Mn2CoS6 (C2/m)

This crystal was derived from Mn2CoO6 (C2/m) by replacing O by S.

Method
The geometry is from r2SCAN+rVV10 (our DFT code, 500 eV cutoff) under symmetry constraints. Single-point runs followed with the hybrid HSE06 (our DFT code). Values from rVV10 (our DFT code) follow a separate relaxation.

Computing times, on virtual CPUs of a shared AMD EPYC server
Method | k-points | One run
r2SCAN+rVV10 (our DFT code) | 12×6×12 | 2.2 min on 4 CPUs
r2SCAN+rVV10 (VASP) | 12×6×12 | not given
rVV10 (our DFT code) | 12×6×12 | 2.3 min on 2 CPUs
HSE06 (our DFT code) | 11×6×11 | 1.9 min on 16 CPUs
HSE12s (our DFT code) | 7×4×7 | 73 s on 8 CPUs
PBEsol+DMFT (w2dynamics) | 10×6×10 | not given
One run is the wall time to compute the 9-atom cell from scratch, at fixed geometry with those k-points, plus any analysis of its bands, orbitals and charges, which differs between methods. DMFT's k-points and times are for primitive cells, which can have fewer atoms, and one run covers its bands and all the iterations of its loop.

r2SCAN+rVV10 tends to overstate a metal's moments. The formation energy's elemental references include antiferromagnetic fcc Mn and the S8 molecule. HSE06 tends to make a metal's bands too wide and its moments too large, so a GGA is often nearer to measurement. The density of states is a broadened average over interpolated bands, and can be 20% or more from the value at the Fermi level itself. Bulk Mn2CoS6 was computed with parallel spins. At its relaxed geometry under rVV10, the lower of two antiparallel starts ends within 15 meV per magnetic atom, so the true order is left open.

Structure
data_Mn2CoS6
_symmetry_space_group_name_H-M 'C2/m'
_symmetry_Int_Tables_number 12
_cell_length_a 14.626
_cell_length_b 3.317
_cell_length_c 6.71
_cell_angle_alpha 90
_cell_angle_beta 105.26
_cell_angle_gamma 90
loop_
_atom_site_label
_atom_site_fract_x
_atom_site_fract_y
_atom_site_fract_z
S1 0.1597 0 0.0858
S2 0.1681 0 0.5751
S3 0.5023 0 0.2294
Mn1 0.6651 0 0.3297
Co1 0 0 0

Properties
Formation energy (eV/atom): r2SCAN+rVV10 gives −0.724, rVV10 gives −0.598
Spin moment per atom (μB): r2SCAN+rVV10 gives 0.59, HSE06 gives 0.57, rVV10 gives 0.59
Volume per atom (Å³): r2SCAN+rVV10 gives 17.45, rVV10 gives 17.73
Density of states within 0.4 eV of E_F (states/eV per atom): r2SCAN+rVV10 gives 0.40, HSE06 gives 0.22, rVV10 gives 0.52

It has no band gap in r2SCAN+rVV10, and the states at the Fermi level are mainly S p and Co d. It has none in HSE06 either. Dynamical mean-field theory (PBEsol+DMFT in w2dynamics; U = 8.1 eV and J = 0.88 eV on Co d; U = 6.8 eV and J = 0.76 eV on Mn d; a static U of 3 eV on S p) describes the paramagnet at 600 K. Such results depend on U and J, and some true Mott insulators stay metals. The paramagnet is a metal whose carriers scatter off the localised d electrons of Mn, so no mass enhancement is given. It has unscreened d moments of up to 3.1 μB.